Relaxed structures: Cd2HgTe3

Films of Cd2HgTe3 were cut with (010) or (100) faces. Each has the bulk's composition, and bare surfaces. Indices refer to the conventional cell of the ordered crystal (Imm2). On the cubic axes of the simpler crystal in which Cd and Hg aren't told apart, (010) is of the type {110} and (100) is of the type {110}. The in-plane lattice was held at the bulk's, and all atoms relaxed.

The (100) surface of Cd2HgTe3 (Imm2), 9.2 Å film, relaxed in HSE06:
24
Lattice="13.923 0 0 0 6.5577 0 0 0 19.8994" pbc="T T F"
Te 2.316 1.673 6.24
Te 6.962 1.691 6.226
Te 11.607 1.673 6.24
Hg 0 2.956 7.088
Cd 4.631 2.965 7.084
Cd 9.292 2.965 7.084
Hg 6.962 0.138 8.536
Cd 2.309 0.137 8.588
Cd 11.614 0.137 8.588
Te 0 5.05 8.911
Te 4.641 5.062 8.908
Te 9.282 5.062 8.908
Te 2.321 1.783 10.991
Te 6.962 1.771 10.989
Te 11.602 1.783 10.991
Cd 4.652 3.416 11.311
Cd 9.271 3.416 11.311
Hg 0 3.416 11.363
Cd 2.331 6.244 12.815
Hg 6.962 6.235 12.812
Cd 11.592 6.244 12.815
Te 0 4.97 13.674
Te 4.645 4.952 13.66
Te 9.278 4.952 13.66

The (100) surface of Cd2HgTe3 (Imm2), 9.2 Å film, relaxed in PBEsol:
24
Lattice="13.7801 0 0 0 6.4873 0 0 0 19.8994" pbc="T T F"
Te 6.89 1.672 6.243
Te 2.302 1.649 6.258
Te 11.479 1.649 6.258
Hg 0 2.909 7.137
Cd 4.588 2.916 7.151
Cd 9.192 2.916 7.151
Cd 2.289 0.146 8.596
Hg 6.89 0.15 8.559
Cd 11.491 0.146 8.596
Te 0 5.012 8.927
Te 4.59 5.015 8.936
Te 9.19 5.015 8.936
Te 2.3 1.772 10.964
Te 6.89 1.768 10.972
Te 11.48 1.772 10.964
Hg 0 3.394 11.34
Cd 4.601 3.389 11.304
Cd 9.179 3.389 11.304
Cd 2.302 6.16 12.749
Cd 11.478 6.16 12.749
Hg 6.89 6.153 12.762
Te 4.588 4.892 13.641
Te 9.192 4.892 13.641
Te 0 4.915 13.656

The (100) surface of Cd2HgTe3 (Imm2), 9.2 Å film, relaxed in r2SCAN:
24
Lattice="13.9213 0 0 0 6.5556 0 0 0 19.8994" pbc="T T F"
Te 2.322 1.671 6.23
Te 6.961 1.702 6.208
Te 11.599 1.671 6.23
Hg 0 2.938 7.117
Cd 4.631 2.948 7.118
Cd 9.29 2.948 7.118
Hg 6.961 0.146 8.521
Cd 2.309 0.144 8.581
Cd 11.612 0.144 8.581
Te 0 5.06 8.919
Te 4.637 5.065 8.918
Te 9.284 5.065 8.918
Te 2.323 1.787 10.981
Te 6.961 1.783 10.981
Te 11.598 1.787 10.981
Cd 4.652 3.421 11.319
Cd 9.27 3.421 11.319
Hg 0 3.424 11.378
Cd 2.33 6.225 12.782
Hg 6.961 6.216 12.783
Cd 11.592 6.225 12.782
Te 4.638 4.949 13.669
Te 9.283 4.949 13.669
Te 0 4.979 13.691
